Relaxed structures from a DFT study of Y on Zr's site in PbZrO3 (Pbam)

They can include metastable forms and reference structures, such as a clean host or a free molecule. Learned potentials proposed many of the starting structures, and made any amorphous part.

A periodic cell (O48Pb16YZr15, charge -1), relaxed in r2SCAN:
80
Lattice="-5.9157 0 8.2202 5.9157 0 8.2202 0 11.8259 0" pbc="T T T"
O 0.196 2.634 1.847
O -0.206 9.023 1.807
Y 1.416 4.44 2.038
Zr -1.44 7.408 2.065
O -0.04 6.027 2.358
O -0.045 11.762 2.437
Pb 1.149 1.469 4.025
O -1.354 1.786 4.111
Pb -1.785 4.501 4.066
Pb 1.781 7.359 4.072
O -1.674 7.812 4.118
O 1.323 9.994 4.111
Pb -1.186 10.394 4.116
O 1.72 3.976 4.202
O -2.921 5.899 5.71
O 2.986 5.898 5.796
O 0.001 11.821 5.801
O 0.014 5.923 5.995
O -2.941 11.8 6.041
O 2.968 11.811 6.037
Zr -1.424 7.381 6.148
Zr -1.531 1.462 6.157
Zr 4.38 1.46 6.16
Zr 1.422 4.435 6.165
Zr -4.389 10.357 6.163
Zr 1.532 10.36 6.152
O 0.158 2.837 6.446
O -2.79 3.063 6.417
O -3.169 8.713 6.401
O 2.773 8.738 6.413
O -0.187 8.999 6.403
O 3.132 3.057 6.503
O -4.07 4.884 8.116
O -1.161 1.094 8.218
O 4.735 1.089 8.211
Pb -4.704 1.486 8.208
Pb 1.223 1.517 8.203
Pb -1.738 4.367 8.177
Pb 4.154 4.378 8.203
O 1.805 4.801 8.229
O -1.785 7.084 8.212
O 4.133 7.064 8.223
Pb -4.187 7.439 8.205
Pb 1.744 7.447 8.201
Pb -1.221 10.291 8.194
Pb 4.678 10.302 8.221
O -4.75 10.683 8.22
O 1.164 10.675 8.216
O 0.223 2.793 10.041
O -2.665 3.086 9.967
O 3.153 3.092 10.005
O 2.714 8.719 10.033
O -3.166 8.721 10.062
O -0.225 9.047 10.052
Zr -1.529 1.446 10.266
Zr 4.372 1.458 10.269
Zr 1.419 4.444 10.272
Zr -1.421 7.382 10.274
Zr -4.402 10.344 10.279
Zr 1.514 10.356 10.273
O -3.001 0.021 10.396
O 0.019 5.927 10.397
O 2.946 11.799 10.412
O 0.006 0.001 10.665
O 2.955 5.909 10.675
O -2.888 5.959 10.744
Pb 1.151 1.462 12.309
O -1.344 1.811 12.329
O 1.647 4.063 12.31
Pb -1.807 4.449 12.306
Pb 1.785 7.383 12.329
O -1.588 7.793 12.34
O 1.314 9.995 12.335
Pb -1.161 10.33 12.337
O 0.019 0.016 14.015
O 0.038 5.952 14.23
Zr 1.425 4.443 14.362
Zr -1.423 7.381 14.375
O 0.161 2.847 14.631
O -0.2 9.026 14.624

A periodic cell (O48Pb16YZr15, charge +1), relaxed in r2SCAN:
80
Lattice="-5.9157 0 8.2202 5.9157 0 8.2202 0 11.8259 0" pbc="T T T"
O 0.061 2.771 1.737
O -0.335 9.15 1.859
Y 1.398 4.452 2.104
Zr -1.429 7.417 2.083
O 0.105 11.802 2.548
O 0.346 6.442 2.671
Pb 1.992 7.42 3.804
Pb -1.325 10.382 3.984
O -1.353 1.795 4.123
O -1.738 7.801 4.131
O 1.422 9.515 4.141
Pb 1.211 1.462 4.213
O 1.72 3.971 4.229
Pb -1.815 4.449 4.287
O 2.621 6.263 5.592
O -3.053 5.952 5.778
O -0.014 11.731 5.754
O 2.865 0.046 5.929
O -3.003 0.033 6.014
O -0.193 5.768 6.03
Zr -1.532 1.432 6.162
Zr 4.359 1.43 6.184
Zr 1.359 4.458 6.165
Zr -1.44 7.391 6.15
Zr -4.393 10.347 6.151
Zr 1.511 10.299 6.174
O 0.223 2.771 6.414
O -2.741 3.109 6.368
O 3.257 3.209 6.402
O -3.086 8.781 6.451
O -0.092 8.884 6.49
O 2.931 8.88 6.588
O -4.156 4.842 8.147
O -1.175 1.073 8.215
O 4.705 1.065 8.211
Pb -4.713 1.56 8.227
Pb -1.784 4.345 8.205
O 1.851 4.809 8.189
O 4.216 7.009 8.237
O -1.789 7.071 8.231
Pb -4.184 7.445 8.151
Pb 1.749 7.428 8.184
Pb -1.228 10.296 8.171
Pb 4.618 10.315 8.184
O -4.679 10.62 8.246
O 1.197 10.667 8.21
Pb 1.214 1.525 8.282
Pb 4.192 4.333 8.271
O 0.119 2.893 9.978
O 3.032 2.939 9.968
O -2.801 2.99 9.962
O -3.265 8.579 10.124
O 2.707 8.639 10.075
O -0.254 9.092 10.078
Zr -1.315 7.351 10.213
Zr -4.425 10.356 10.24
Zr -1.529 1.449 10.272
Zr 4.401 1.471 10.303
Zr 1.472 4.412 10.272
Zr 1.535 10.368 10.265
O 0.169 6.014 10.368
O 3.131 11.629 10.41
O -2.863 11.681 10.486
O 0.11 0.063 10.628
O 3.131 5.8 10.623
O -2.813 5.938 10.768
Pb -1.197 10.377 12.225
O -1.331 1.815 12.333
O 1.613 4.08 12.316
Pb 1.786 7.421 12.257
O -1.655 7.852 12.309
O 1.39 9.985 12.324
Pb 1.166 1.483 12.441
Pb -1.787 4.331 12.419
O -0.032 11.794 14.047
O -0.222 5.781 14.216
Zr 1.355 4.48 14.383
Zr -1.441 7.444 14.392
O 0.225 2.756 14.597
O -0.095 8.91 14.609

A periodic cell (O48Pb16YZr15, atomic moments summing to 0.9 μB), relaxed in r2SCAN:
80
Lattice="-5.9157 0 8.2202 5.9157 0 8.2202 0 11.8259 0" pbc="T T T"
O 0.038 2.781 1.709
O -0.32 9.134 1.869
Y 1.418 4.419 2.08
Zr -1.438 7.402 2.062
O 0.224 6.29 2.432
O 0.091 0.014 2.486
Pb 1.858 7.386 3.881
Pb -1.239 10.369 3.983
O -1.347 1.794 4.125
O -1.684 7.797 4.12
O 1.356 9.825 4.114
Pb 1.183 1.457 4.221
O 1.706 3.977 4.23
Pb -1.806 4.464 4.247
O 2.84 6.038 5.749
O -2.998 5.935 5.753
O -0.03 11.758 5.784
O -3.023 0.047 6.027
O 2.859 0.064 5.974
O -0.118 5.814 6.005
Zr -1.539 1.43 6.174
Zr 4.366 1.43 6.18
Zr 1.388 4.449 6.185
Zr -1.436 7.397 6.151
Zr -4.391 10.339 6.154
Zr 1.516 10.318 6.163
O 0.222 2.763 6.414
O -2.729 3.115 6.374
O 3.227 3.154 6.439
O -3.087 8.778 6.436
O 2.882 8.83 6.51
O -0.1 8.909 6.467
O -4.108 4.864 8.136
O -1.162 1.071 8.22
O 4.706 1.052 8.21
Pb -4.722 1.531 8.244
Pb -1.771 4.347 8.228
O 1.815 4.789 8.224
O 4.178 7.043 8.232
O -1.779 7.076 8.229
Pb -4.182 7.432 8.176
Pb 1.755 7.426 8.175
Pb -1.224 10.298 8.177
Pb 4.655 10.309 8.184
O -4.717 10.647 8.231
O 1.181 10.672 8.22
Pb 1.216 1.524 8.27
Pb 4.174 4.339 8.274
O -2.798 2.964 9.911
O 0.12 2.887 9.992
O 3.038 2.961 9.973
O -3.259 8.614 10.123
O 2.665 8.638 10.074
O -0.281 9.106 10.09
Zr -1.519 1.458 10.281
Zr 4.396 1.467 10.297
Zr 1.445 4.421 10.287
Zr -1.371 7.355 10.251
Zr -4.401 10.368 10.252
Zr 1.535 10.37 10.266
O 0.146 6.022 10.398
O 3.111 11.646 10.417
O -2.845 11.688 10.445
O 0.105 0.065 10.645
O 3.078 5.82 10.646
O -2.816 5.912 10.758
Pb 1.795 7.404 12.241
Pb -1.182 10.342 12.218
O -1.341 1.812 12.338
O 1.63 4.065 12.325
O -1.596 7.814 12.327
O 1.354 9.979 12.326
Pb 1.159 1.467 12.444
Pb -1.81 4.409 12.45
O -0.03 11.794 14.033
O -0.128 5.825 14.226
Zr 1.392 4.469 14.386
Zr -1.428 7.422 14.372
O 0.224 2.771 14.608
O -0.105 8.936 14.65

A periodic cell (O96Pb32YZr31, charge -1), relaxed in r2SCAN:
160
Lattice="0 11.8259 -8.2202 0 -11.8259 -8.2202 -11.8314 0 -8.2202" pbc="T T T"
O -8.896 0.015 -22.484
O -10.499 -1.837 -20.557
Pb -10.679 1.495 -20.624
O -10.116 3.982 -20.467
O -5.906 0 -18.879
O -11.82 -5.901 -18.687
O -8.859 -0.014 -18.633
Zr -10.402 -7.377 -18.522
Zr -10.296 -1.462 -18.511
Zr -7.451 1.466 -18.501
Zr -10.404 4.442 -18.492
O -11.647 -8.99 -18.25
O -9.073 -3.107 -18.273
O -6.11 -2.808 -18.27
O -5.717 2.817 -18.26
O -11.655 2.827 -18.219
O -8.678 3.073 -18.175
O -9.974 -6.952 -16.552
Pb -10.618 -10.33 -16.454
Pb -7.648 -7.447 -16.478
O -7.693 -4.748 -16.452
Pb -10.083 -4.381 -16.465
Pb -7.13 -1.528 -16.455
O -4.732 -1.134 -16.45
O -1.197 1.102 -16.462
Pb -10.079 7.448 -16.452
O -10.653 -1.144 -16.448
O -7.071 1.12 -16.444
Pb -10.607 1.524 -16.446
Pb -4.697 1.521 -16.45
Pb -7.644 4.386 -16.438
O -10.028 4.799 -16.434
O -7.69 7.065 -16.446
O -8.58 -8.734 -14.698
O -2.76 3.1 -14.65
O -11.628 -9.193 -14.614
O -9.063 -3.087 -14.618
O -3.149 -3.107 -14.634
O -6.108 -2.791 -14.643
O -11.629 2.824 -14.649
O -5.715 2.817 -14.645
O -8.667 3.095 -14.649
O -9.065 8.727 -14.637
Y -10.422 -7.378 -14.413
Zr -4.483 -7.383 -14.396
Zr -7.322 -4.443 -14.384
Zr -10.296 -1.464 -14.392
Zr -4.384 -1.474 -14.389
Zr -7.442 1.463 -14.392
Zr -1.541 1.459 -14.398
Zr -10.398 4.447 -14.395
Zr -4.493 4.449 -14.388
Zr -7.331 7.387 -14.395
Zr -10.302 10.352 -14.388
O -5.878 -5.893 -14.259
O -8.871 0.007 -14.247
O -2.969 -0.019 -14.229
O -11.83 5.901 -14.232
O -5.914 5.913 -14.246
O -2.946 -5.921 -14.008
O -0.056 -0.085 -14.016
O -11.815 0.026 -14.008
O -5.905 0.005 -14.012
O -8.862 5.918 -14.006
O -2.971 5.922 -13.996
O -8.81 -5.855 -13.927
Pb -7.734 -7.383 -12.35
Pb -10.052 -4.469 -12.373
O -10.174 4.059 -12.356
Pb -7.703 4.447 -12.352
Pb -1.788 4.492 -12.365
Pb -4.757 -10.353 -12.34
O -7.254 -10.01 -12.335
O -4.269 -7.749 -12.335
Pb -1.79 -7.373 -12.343
Pb -4.108 -4.446 -12.338
O -1.629 -4.082 -12.34
O -7.476 -4.026 -12.327
O -4.592 -1.851 -12.335
O -10.506 -1.817 -12.338
Pb -7.078 -1.471 -12.342
Pb -1.167 -1.456 -12.329
Pb -10.662 1.461 -12.342
Pb -4.75 1.459 -12.341
O -7.234 1.831 -12.343
O -1.334 1.817 -12.335
O -4.286 4.069 -12.344
Pb -10.026 7.384 -12.347
Pb -4.133 7.395 -12.332
O -7.528 7.777 -12.346
O -4.581 9.985 -12.336
Pb -7.067 10.357 -12.326
O -8.862 -5.904 -10.658
O -2.944 -5.921 -10.658
O -11.82 0.016 -10.661
O -5.903 0.001 -10.675
O -8.848 5.92 -10.732
O -2.945 5.907 -10.683
O -0.012 -0.015 -10.642
O -0.003 5.913 -10.463
O -5.892 -5.894 -10.415
O -8.861 -0.007 -10.437
O -2.962 0.006 -10.431
O -5.899 5.923 -10.44
Zr -1.529 -10.358 -10.287
Zr -4.494 -7.375 -10.29
Zr -7.335 -4.439 -10.294
Zr -1.416 -4.444 -10.286
Zr -10.292 -1.469 -10.29
Zr -4.379 -1.466 -10.285
Zr -7.443 1.462 -10.291
Zr -1.528 1.47 -10.288
Zr -4.483 4.442 -10.294
Zr -7.334 7.38 -10.294
Zr -1.422 7.388 -10.288
Zr -4.374 10.363 -10.285
O -5.712 2.812 -10.052
O -8.668 3.091 -10.061
O -2.758 -8.724 -10.022
O -9.046 -3.073 -10.019
O -3.149 -3.098 -10.043
O -6.099 -2.808 -10.014
O -0.188 -2.822 -10.037
O -2.768 3.092 -10.025
O -3.157 8.726 -10.021
O -0.19 9.013 -10.043
Pb -1.765 -7.438 -8.246
O -4.119 -7.046 -8.228
O -1.777 -4.776 -8.228
Pb -4.18 -4.375 -8.238
Pb -7.134 -1.534 -8.235
Pb -1.214 -1.51 -8.244
O -10.66 -1.137 -8.229
O -4.733 -1.119 -8.23
O -7.06 1.12 -8.241
O -1.18 1.128 -8.222
Pb -4.676 1.525 -8.244
Pb -1.733 4.379 -8.235
O -4.127 4.777 -8.234
O -1.78 7.044 -8.232
Pb -4.171 7.439 -8.222
Pb -1.215 10.29 -8.213
O -3.187 -3.09 -6.434
O -6.109 -2.808 -6.425
O -0.222 -2.759 -6.397
O -5.67 2.784 -6.398
O -2.741 3.109 -6.419
O -0.173 8.974 -6.434
Zr -1.44 -4.408 -6.164
Zr -4.383 -1.455 -6.174
Zr -7.434 1.456 -6.183
Zr -1.525 1.472 -6.172
Zr -1.417 7.372 -6.172
O -2.95 0.006 -6.017
O -0.047 -5.791 -5.871
O -5.908 -0.009 -5.777
O -1.689 -4.017 -4.101
Pb -1.16 -1.449 -4.123
O -1.32 1.849 -4.118
O -2.953 0.002 -2.231

A periodic cell (O96Pb32YZr31, charge +1), relaxed in r2SCAN:
160
Lattice="0 11.8259 -8.2202 0 -11.8259 -8.2202 -11.8314 0 -8.2202" pbc="T T T"
O -8.825 -0.04 -22.46
O -11.808 -0.039 -22.242
O -10.461 -1.841 -20.555
Pb -10.647 1.442 -20.531
O -10.113 3.95 -20.448
O -5.925 -0.016 -18.867
O -11.821 -0.021 -18.847
O -8.89 0.04 -18.64
Zr -10.404 -7.385 -18.507
Zr -10.279 -1.477 -18.516
Zr -7.434 1.472 -18.479
Zr -10.438 4.456 -18.501
O -9.031 -3.096 -18.286
O -6.09 -2.828 -18.278
O -8.573 3.208 -18.272
O -11.612 2.802 -18.22
O -5.681 2.778 -18.245
Pb -7.668 -7.489 -16.467
O -10.004 -6.954 -16.515
Pb -10.078 -4.406 -16.525
Pb -7.105 -1.515 -16.482
O -1.173 1.045 -16.467
O -9.994 4.776 -16.464
O -7.692 6.958 -16.472
Pb -10.088 7.443 -16.457
Pb -10.624 -10.304 -16.394
O -7.673 -4.737 -16.445
O -10.59 -1.194 -16.419
O -4.732 -1.155 -16.442
O -7.107 1.117 -16.43
Pb -10.594 1.536 -16.447
Pb -4.67 1.534 -16.397
Pb -7.586 4.361 -16.379
O -11.733 -9.066 -14.689
O -8.626 -8.751 -14.657
O -11.628 2.809 -14.665
O -2.841 2.985 -14.716
O -9.043 8.702 -14.656
O -3.17 -3.157 -14.603
O -6.13 -2.771 -14.616
O -5.743 2.833 -14.617
O -8.695 3.038 -14.62
O -9.155 -3.221 -14.539
Y -10.421 -7.363 -14.354
Zr -7.224 -4.471 -14.442
Zr -10.335 -1.476 -14.419
Zr -4.361 -1.479 -14.375
Zr -7.446 1.436 -14.372
Zr -1.518 1.449 -14.375
Zr -10.38 4.428 -14.4
Zr -4.455 4.424 -14.362
Zr -7.311 7.354 -14.413
Zr -10.27 10.344 -14.384
O -5.814 -5.884 -14.25
O -8.828 -0.097 -14.163
O -2.894 -0.092 -14.242
O -11.79 5.907 -14.246
O -5.841 5.932 -14.25
O -2.908 -5.966 -13.981
O -5.866 0.015 -14.013
O -2.813 5.833 -14.029
O -8.823 5.876 -14.015
O -8.742 -5.867 -13.89
O -11.732 -0.017 -13.875
O -11.489 -5.395 -13.758
Pb -9.829 -4.4 -12.634
Pb -4.073 -4.448 -12.359
Pb -1.146 -1.482 -12.366
Pb -7.096 -1.444 -12.385
Pb -10.008 7.355 -12.37
O -7.506 7.74 -12.36
Pb -4.729 -10.367 -12.29
O -7.235 -9.993 -12.325
O -4.273 -7.762 -12.307
Pb -7.703 -7.504 -12.297
Pb -1.781 -7.395 -12.282
O -1.636 -4.097 -12.32
O -7.542 -3.978 -12.347
O -10.424 -2.309 -12.294
O -4.556 -1.856 -12.325
Pb -10.611 1.467 -12.261
Pb -4.752 1.459 -12.303
O -7.226 1.804 -12.322
O -1.325 1.792 -12.319
O -10.182 4.081 -12.346
O -4.252 4.058 -12.32
Pb -7.705 4.429 -12.319
Pb -4.132 7.384 -12.322
O -4.564 9.957 -12.329
Pb -7.057 10.341 -12.34
Pb -1.795 4.444 -12.179
O -9.185 -5.585 -10.864
O -11.809 -0.081 -10.737
O -8.863 5.921 -10.691
O -2.989 5.911 -10.652
O -2.976 -5.908 -10.602
O -5.916 -0.035 -10.627
O -0.009 -5.942 -10.458
O -8.913 -0.014 -10.507
O -6.052 -6.007 -10.421
O -2.959 0.005 -10.406
O -0.153 5.788 -10.403
O -5.92 5.885 -10.425
Zr -4.522 -7.37 -10.27
Zr -1.403 -4.455 -10.255
Zr -7.343 -4.4 -10.278
Zr -4.367 -1.484 -10.279
Zr -7.461 1.421 -10.281
Zr -1.519 1.438 -10.268
Zr -4.5 4.431 -10.258
Zr -7.322 7.371 -10.308
Zr -1.427 7.384 -10.263
Zr -4.373 10.347 -10.273
Zr -10.31 -1.527 -10.244
O -5.703 2.778 -10.051
O -2.713 3.111 -10.058
O -2.742 -8.755 -10.01
O -3.091 -3.08 -9.983
O -6.035 -2.893 -9.995
O -0.144 -2.846 -10.041
O -11.609 2.777 -10.035
O -8.662 3.083 -10.041
O -3.141 8.729 -9.988
O -0.125 8.917 -9.94
O -8.915 -2.967 -9.846
Pb -1.258 -1.545 -8.278
Pb -1.783 -7.502 -8.221
O -4.137 -7.064 -8.219
O -1.66 -4.76 -8.169
Pb -4.136 -4.402 -8.213
Pb -7.142 -1.547 -8.233
O -10.64 -1.15 -8.222
O -4.685 -1.141 -8.215
O -7.082 1.128 -8.227
O -1.135 1.082 -8.198
Pb -4.695 1.505 -8.233
Pb -1.711 4.391 -8.215
O -4.113 4.736 -8.214
O -1.796 7.012 -8.203
Pb -4.155 7.415 -8.22
Pb -1.22 10.28 -8.174
O -3.158 -3.133 -6.383
O -6.091 -2.831 -6.437
O -0.3 -2.679 -6.372
O -5.701 2.8 -6.395
O -2.756 3.036 -6.389
O -0.183 8.989 -6.382
Zr -4.375 -1.47 -6.174
Zr -7.423 1.451 -6.168
Zr -4.45 4.401 -6.153
Zr -1.403 7.345 -6.154
Zr -1.418 -4.39 -6.106
Zr -1.49 1.468 -6.144
O -2.849 -0.088 -5.967
O -5.864 -0.003 -5.773
Pb -1.304 -1.428 -4.168
O -1.731 -4.011 -4.064
O -1.302 1.837 -4.102
O -2.946 -0.016 -2.263
Zr -1.51 1.434 -2.057

A periodic cell (O96Pb32YZr31, atomic moments summing to 0.9 μB), relaxed in r2SCAN:
160
Lattice="0 11.8259 -8.2202 0 -11.8259 -8.2202 -11.8314 0 -8.2202" pbc="T T T"
O -8.835 -0.038 -22.467
O -11.82 -0.027 -22.231
O -10.48 -1.834 -20.551
Pb -10.658 1.445 -20.517
O -10.118 3.964 -20.449
O -5.922 -0.006 -18.867
O -11.828 -5.91 -18.677
O -8.892 0.025 -18.636
Zr -10.408 -7.374 -18.506
Zr -10.297 -1.474 -18.507
Zr -7.449 1.469 -18.483
Zr -10.422 4.452 -18.487
O -9.056 -3.097 -18.285
O -6.107 -2.815 -18.265
O -11.641 -9.005 -18.228
O -11.629 2.807 -18.225
O -5.707 2.803 -18.24
O -8.632 3.141 -18.213
Pb -7.668 -7.467 -16.464
O -9.992 -6.928 -16.526
Pb -10.099 -4.403 -16.481
Pb -7.12 -1.514 -16.47
O -1.199 1.048 -16.461
Pb -10.071 7.445 -16.451
Pb -10.635 -10.302 -16.414
O -7.695 -4.723 -16.434
O -10.633 -1.163 -16.43
O -4.737 -1.151 -16.441
O -7.1 1.114 -16.43
Pb -10.608 1.535 -16.435
Pb -4.692 1.537 -16.409
Pb -7.621 4.373 -16.391
O -10.025 4.788 -16.436
O -7.691 7.023 -16.446
O -11.744 -9.077 -14.712
O -8.635 -8.769 -14.713
O -2.841 3.01 -14.699
O -3.182 -3.145 -14.607
O -6.146 -2.758 -14.616
O -0.205 -2.817 -14.592
O -11.641 2.828 -14.648
O -5.757 2.849 -14.64
O -8.696 3.063 -14.633
O -9.072 8.703 -14.634
O -9.147 -3.176 -14.532
Zr -7.435 -10.367 -14.384
Y -10.424 -7.383 -14.373
Zr -4.474 -7.397 -14.374
Zr -7.282 -4.449 -14.396
Zr -10.319 -1.463 -14.403
Zr -4.378 -1.472 -14.379
Zr -7.447 1.454 -14.373
Zr -1.531 1.457 -14.378
Zr -10.397 4.443 -14.388
Zr -4.478 4.438 -14.369
Zr -7.322 7.375 -14.394
Zr -10.286 10.354 -14.379
O -5.837 -5.865 -14.249
O -8.843 -0.053 -14.202
O -2.903 -0.089 -14.223
O -11.808 5.919 -14.229
O -5.867 5.941 -14.24
O -2.921 -5.947 -13.99
O -11.633 -5.544 -13.972
O -5.872 0.03 -14.006
O -8.838 5.891 -14.004
O -2.872 5.858 -14.016
O -8.762 -5.876 -13.888
O -11.766 0.024 -13.944
Pb -9.978 -4.429 -12.531
Pb -7.088 -1.471 -12.36
Pb -1.17 -1.466 -12.376
Pb -10.017 7.377 -12.351
Pb -4.753 -10.366 -12.305
O -7.253 -10 -12.323
O -4.273 -7.755 -12.316
Pb -7.73 -7.409 -12.274
Pb -1.786 -7.372 -12.307
Pb -4.106 -4.449 -12.347
O -1.642 -4.083 -12.326
O -7.487 -4.003 -12.326
O -10.507 -2.005 -12.318
O -4.588 -1.855 -12.326
Pb -10.643 1.474 -12.302
Pb -4.756 1.455 -12.303
O -7.237 1.822 -12.325
O -1.33 1.816 -12.324
O -10.183 4.072 -12.34
O -4.267 4.073 -12.324
Pb -7.709 4.447 -12.327
Pb -4.129 7.408 -12.322
O -7.519 7.76 -12.344
O -4.581 9.968 -12.328
Pb -7.076 10.353 -12.339
Pb -1.8 4.473 -12.23
O -8.961 -5.803 -10.729
O -11.809 -0.01 -10.688
O -5.909 -0.006 -10.651
O -8.854 5.918 -10.705
O -2.963 5.907 -10.658
O -2.959 -5.916 -10.628
O -0.001 -0.007 -10.639
O -8.887 -0.01 -10.454
O -5.958 -5.939 -10.409
O -2.969 0.01 -10.418
O -5.91 5.913 -10.421
O -0.064 5.867 -10.448
Zr -1.527 -10.377 -10.275
Zr -4.506 -7.372 -10.271
Zr -7.339 -4.416 -10.284
Zr -1.416 -4.445 -10.269
Zr -10.305 -1.49 -10.257
Zr -4.382 -1.473 -10.276
Zr -7.456 1.444 -10.278
Zr -1.532 1.454 -10.273
Zr -4.502 4.442 -10.266
Zr -7.337 7.381 -10.289
Zr -1.423 7.393 -10.272
Zr -4.38 10.357 -10.277
O -2.758 -8.741 -9.996
O -3.128 -3.087 -10.014
O -6.074 -2.836 -9.996
O -0.173 -2.827 -10.033
O -5.714 2.802 -10.043
O -8.675 3.087 -10.03
O -2.736 3.113 -10.048
O -3.162 8.721 -10.014
O -0.177 8.984 -10.005
O -8.993 -3.028 -9.941
Pb -1.247 -1.524 -8.258
Pb -1.776 -7.49 -8.217
O -4.137 -7.041 -8.218
O -1.726 -4.756 -8.199
Pb -4.168 -4.393 -8.229
Pb -7.146 -1.533 -8.229
O -10.66 -1.158 -8.216
O -4.718 -1.122 -8.216
O -7.065 1.117 -8.227
O -1.164 1.115 -8.207
Pb -4.696 1.516 -8.224
Pb -1.734 4.386 -8.209
O -4.12 4.76 -8.216
O -1.788 7.04 -8.216
Pb -4.172 7.425 -8.221
Pb -1.228 10.298 -8.192
O -3.194 -3.12 -6.399
O -6.118 -2.8 -6.418
O -0.289 -2.696 -6.38
O -5.704 2.808 -6.392
O -2.759 3.074 -6.4
Zr -4.381 -1.458 -6.166
Zr -1.416 7.364 -6.159
Zr -1.439 -4.4 -6.143
Zr -1.516 1.468 -6.149
O -2.902 -0.04 -5.996
O -5.879 0.006 -5.768
O -1.705 -4.018 -4.085
Pb -1.199 -1.466 -4.133
O -1.312 1.851 -4.103
O -2.958 -0.004 -2.239

A periodic cell (O48Pb16YZr15, charge +1), relaxed in HSE06:
80
Lattice="-5.9157 0 8.2202 5.9157 0 8.2202 0 11.8259 0" pbc="T T T"
O 0.084 2.751 1.772
O -0.328 9.139 1.867
Y 1.402 4.457 2.104
Zr -1.415 7.415 2.091
O 0.1 11.78 2.545
O 0.362 6.456 2.676
Pb 2.016 7.423 3.787
Pb -1.299 10.393 3.978
O -1.351 1.761 4.125
O -1.734 7.783 4.133
O 1.441 9.503 4.146
Pb 1.165 1.459 4.208
O 1.714 3.985 4.23
Pb -1.875 4.448 4.292
O 2.61 6.277 5.572
O -3.047 5.941 5.797
O -0.004 11.732 5.759
O 2.878 0.028 5.947
O -2.987 0.011 6.024
O -0.197 5.771 6.045
Zr -1.545 1.42 6.158
Zr 4.345 1.418 6.178
Zr 1.342 4.469 6.159
Zr -1.43 7.389 6.156
Zr 1.52 10.299 6.176
Zr -4.387 10.354 6.152
O -2.752 3.087 6.35
O 0.209 2.787 6.396
O 3.246 3.187 6.393
O -3.111 8.765 6.427
O -0.107 8.895 6.484
O 2.926 8.883 6.605
O -4.16 4.789 8.144
O -1.175 1.114 8.215
O 4.71 1.098 8.212
Pb -4.757 1.59 8.215
Pb -1.824 4.314 8.187
O 1.851 4.776 8.182
O 4.214 7.039 8.236
O -1.786 7.109 8.231
Pb -4.147 7.468 8.152
Pb 1.803 7.451 8.211
Pb -1.18 10.275 8.179
Pb 4.653 10.296 8.19
O -4.681 10.58 8.244
O 1.2 10.634 8.211
Pb 1.175 1.551 8.27
Pb 4.152 4.31 8.256
O 0.148 2.877 9.999
O -2.767 3.015 10.005
O 3.054 2.956 9.983
O -3.26 8.592 10.124
O 2.729 8.665 10.095
O -0.229 9.066 10.085
Zr -1.309 7.341 10.221
Zr -4.413 10.357 10.235
Zr -1.537 1.439 10.271
Zr 4.396 1.476 10.303
Zr 1.465 4.419 10.274
Zr 1.547 10.378 10.269
O 0.151 5.992 10.359
O 3.122 11.647 10.411
O -2.879 11.699 10.469
O 0.093 0.049 10.611
O 3.126 5.812 10.609
O -2.819 5.944 10.76
Pb -1.162 10.36 12.225
O -1.327 1.794 12.333
O 1.617 4.104 12.318
Pb 1.828 7.436 12.274
O -1.651 7.852 12.304
O 1.385 10.009 12.323
Pb 1.12 1.492 12.437
Pb -1.831 4.308 12.401
O -0.02 11.805 14.062
O -0.211 5.806 14.226
Zr 1.329 4.495 14.381
Zr -1.441 7.449 14.381
O 0.209 2.774 14.582
O -0.115 8.924 14.583

A periodic cell (O48Pb16YZr15, net moment 1 μB), relaxed in HSE06:
80
Lattice="-5.9157 0 8.2202 5.9157 0 8.2202 0 11.8259 0" pbc="T T T"
O 0.062 2.759 1.739
O -0.319 9.128 1.877
Y 1.406 4.431 2.083
Zr -1.42 7.398 2.066
O 0.236 6.305 2.46
O 0.081 11.819 2.481
Pb 1.9 7.401 3.858
Pb -1.199 10.357 3.988
O -1.343 1.766 4.124
O -1.695 7.778 4.123
O 1.361 9.8 4.118
Pb 1.14 1.465 4.22
O 1.709 3.99 4.229
Pb -1.857 4.463 4.244
O 2.83 6.053 5.72
O -2.987 5.922 5.77
O -0.01 11.772 5.792
O -2.998 0.019 6.036
O 2.879 0.042 5.985
O -0.111 5.828 6.029
Zr -1.55 1.422 6.166
Zr 4.355 1.42 6.177
Zr 1.37 4.461 6.178
Zr -1.422 7.392 6.153
Zr -4.384 10.341 6.154
Zr 1.527 10.318 6.162
O 0.211 2.783 6.399
O -2.746 3.091 6.366
O 3.221 3.141 6.431
O -3.111 8.758 6.412
O 2.872 8.826 6.508
O -0.127 8.932 6.453
O -4.113 4.826 8.135
O -1.168 1.111 8.216
O 4.708 1.081 8.211
Pb -4.762 1.553 8.23
Pb -1.809 4.313 8.204
O 1.819 4.757 8.218
O -1.783 7.118 8.231
O 4.184 7.074 8.231
Pb 1.802 7.446 8.19
Pb -4.148 7.451 8.179
Pb -1.178 10.28 8.192
Pb 4.692 10.293 8.193
O -4.711 10.6 8.233
O 1.185 10.633 8.219
Pb 1.175 1.54 8.255
Pb 4.135 4.306 8.261
O -2.772 2.99 9.947
O 0.145 2.868 10.011
O 3.061 2.978 9.99
O -3.255 8.62 10.142
O 2.69 8.661 10.092
O -0.259 9.079 10.098
Zr -1.529 1.45 10.282
Zr 4.388 1.466 10.301
Zr 1.437 4.421 10.284
Zr -1.349 7.346 10.25
Zr -4.395 10.372 10.254
Zr 1.546 10.377 10.268
O 0.126 5.994 10.387
O -2.873 11.714 10.435
O 3.087 11.673 10.409
O 0.085 0.047 10.625
O 3.073 5.832 10.633
O -2.83 5.93 10.758
Pb -1.141 10.326 12.222
O -1.337 1.787 12.339
O 1.638 4.092 12.324
Pb 1.83 7.416 12.258
O -1.603 7.809 12.321
O 1.352 10.006 12.326
Pb 1.113 1.466 12.432
Pb -1.852 4.402 12.443
O -0.012 11.812 14.054
O -0.111 5.849 14.235
Zr 1.37 4.477 14.382
Zr -1.422 7.422 14.37
O 0.209 2.79 14.597
O -0.13 8.954 14.613
